Computed properties of LaLuGa2O6 (I-42m)

This crystal was built from LaLuAl2O6 (I-42m; itself made from LaAlO3 by substitution) by replacing Al by Sc, then replacing Sc by Ga.

Our DFT code relaxed the cell in r2SCAN, with our DFT code's soft PAW datasets, plane waves to 500 eV, Gaussian smearing of 0.1 eV. That geometry also served for the hybrid HSE03 (our DFT code). A copy was also relaxed with PBEsol (our DFT code) and the machine-learned potential SevenNet-l3i5.

Computing times, on virtual CPUs of a shared Intel Xeon (Granite Rapids) server
Method | k-points | One run
r2SCAN (our DFT code) | 8×8×8 | 2.8 min on 1 CPU
r2SCAN (VASP) | 8×8×8 | not given
PBEsol (our DFT code) | 8×8×8 | 1.9 min on 1 CPU
r2SCAN (our DFT code, second run) | 8×8×8 | 75 s on 1 CPU
HSE03 (our DFT code) | 5×5×5 | 3.4 min on 2 CPUs
SevenNet-l3i5 | n/a | under 1 s on 1 CPU
One run is the wall time to compute the 10-atom cell from scratch, at fixed geometry with those k-points, plus any analysis of its bands, orbitals and charges, which differs between methods.

A machine-learned potential finds that this structure, once disturbed, distorts and gains at least 80 meV per atom.

Tetragonal, I-42m (No. 121), with a = 5.386 Å, c = 7.725 Å
O 8i (0.316, 0.316, 0.231), 4c (0, 1/2, 0)
Ga 4d (0, 1/2, 1/4)
La 2a (0, 0, 0)
Lu 2b (0, 0, 1/2)

Lu has 4 O at 2.27 Å.

At 0 K, SevenNet-l3i5 finds it unstable, with imaginary vibration at the zone centre (down to 193i cm⁻¹).

Property | Method and value
Band gap (eV) | r2SCAN gives 4.38, HSE03 gives 5.10, PBEsol gives 3.84
Formation energy (eV/atom) | r2SCAN gives −2.885, PBEsol gives −2.687, SevenNet-l3i5 gives −2.624
Volume per atom (Å³) | r2SCAN gives 11.20, PBEsol gives 11.13, SevenNet-l3i5 gives 11.50
Harmonic-mean electron mass (m_e) | r2SCAN gives 0.842, PBEsol gives 0.510

In r2SCAN the gap is direct; the valence edge is mainly O p; the conduction edge is mainly La d and Lu d.